Relaxed structures: Ru2PtAg

The amount of Au in Ru2PtAg was varied, by putting it in place of one Ru atom (site 5 of 6) in cells of 36 and 12 atoms. In each cell the atoms and the lattice relaxed.

Ru2PtAg (P3m1), relaxed in PBEsol (VASP):
{"group": "P3m1", "cell": {"a": 2.728, "c": 27.015}, "sites": [["Ag", "1a", 0, 0, 0.2934], ["Ag", "1c", "2/3", "1/3", 0.7043], ["Ag", "1c", "2/3", "1/3", 0.8819], ["Pt", "1a", 0, 0, 0.6152], ["Pt", "1a", 0, 0, 0.793], ["Pt", "1c", "2/3", "1/3", 0.204], ["Ru", "1a", 0, 0, 0.1213], ["Ru", "1a", 0, 0, 0.4569], ["Ru", "1a", 0, 0, 0.9702], ["Ru", "1c", "2/3", "1/3", 0.0456], ["Ru", "1c", "2/3", "1/3", 0.3815], ["Ru", "1c", "2/3", "1/3", 0.5327]]}

Au substituting for Ru (site 5 of 6) in Ru2PtAg (P3m1), 5.56% Au, relaxed in r2SCAN (VASP):
{"group": "P31m", "cell": {"a": 4.758, "c": 27.469}, "sites": [["Ag", "1a", 0, 0, 0.7061], ["Ag", "1a", 0, 0, 0.8829], ["Ag", "2b", "1/3", "2/3", 0.7063], ["Ag", "2b", "1/3", "2/3", 0.8829], ["Ag", "3c", 0, 0.3331, 0.2922], ["Au", "1a", 0, 0, 0.5342], ["Pt", "1a", 0, 0, 0.2027], ["Pt", "2b", "1/3", "2/3", 0.2029], ["Pt", "3c", 0, 0.3331, 0.7944], ["Pt", "3c", 0, 0.336, 0.6176], ["Ru", "1a", 0, 0, 0.0455], ["Ru", "1a", 0, 0, 0.3808], ["Ru", "2b", "1/3", "2/3", 0.0455], ["Ru", "2b", "1/3", "2/3", 0.3803], ["Ru", "2b", "1/3", "2/3", 0.5319], ["Ru", "3c", 0, 0.3331, 0.1202], ["Ru", "3c", 0, 0.3334, 0.971], ["Ru", "3c", 0, 0.337, 0.4541]]}

Au substituting for Ru (site 5 of 6) in Ru2PtAg (P3m1), 5.56% Au, relaxed in PBEsol (VASP):
{"group": "P31m", "cell": {"a": 4.725, "c": 27.182}, "sites": [["Ag", "1a", 0, 0, 0.7064], ["Ag", "1a", 0, 0, 0.8824], ["Ag", "2b", "1/3", "2/3", 0.7065], ["Ag", "2b", "1/3", "2/3", 0.8825], ["Ag", "3c", 0, 0.3331, 0.2922], ["Au", "1a", 0, 0, 0.5343], ["Pt", "1a", 0, 0, 0.2031], ["Pt", "2b", "1/3", "2/3", 0.2032], ["Pt", "3c", 0, 0.3332, 0.7943], ["Pt", "3c", 0, 0.3357, 0.6181], ["Ru", "1a", 0, 0, 0.0451], ["Ru", "1a", 0, 0, 0.3804], ["Ru", "2b", "1/3", "2/3", 0.0452], ["Ru", "2b", "1/3", "2/3", 0.3798], ["Ru", "2b", "1/3", "2/3", 0.5327], ["Ru", "3c", 0, 0.3329, 0.1204], ["Ru", "3c", 0, 0.3334, 0.9701], ["Ru", "3c", 0, 0.3373, 0.4542]]}

Au substituting for Ru (site 5 of 6) in Ru2PtAg (P3m1), 16.7% Au, relaxed in r2SCAN (VASP):
12
Lattice="2.7558 0 0 -1.3779 2.3866 0 0 0 27.7744" pbc="T T T"
Ru 1.378 0.796 1.269
Ru 0 0 3.314
Pt 1.378 0.796 5.565
Ag 0 0 8.01
Ru 1.378 0.796 10.439
Ru 0 0 12.41
Au 1.378 0.796 14.829
Pt 0 0 17.326
Ag 1.378 0.796 19.734
Pt 0 0 22.156
Ag 1.378 0.796 24.588
Ru 0 0 27.005

Au substituting for Ru (site 5 of 6) in Ru2PtAg (P3m1), 16.7% Au, relaxed in PBEsol (VASP):
12
Lattice="2.7377 0 0 -1.3688 2.3709 0 0 0 27.442" pbc="T T T"
Ru 1.369 0.79 1.244
Ru 0 0 3.284
Pt 1.369 0.79 5.515
Ag 0 0 7.926
Ru 1.369 0.79 10.316
Ru 0 0 12.284
Au 1.369 0.79 14.665
Pt 0 0 17.114
Ag 1.369 0.79 19.493
Pt 0 0 21.88
Ag 1.369 0.79 24.275
Ru 0 0 26.655
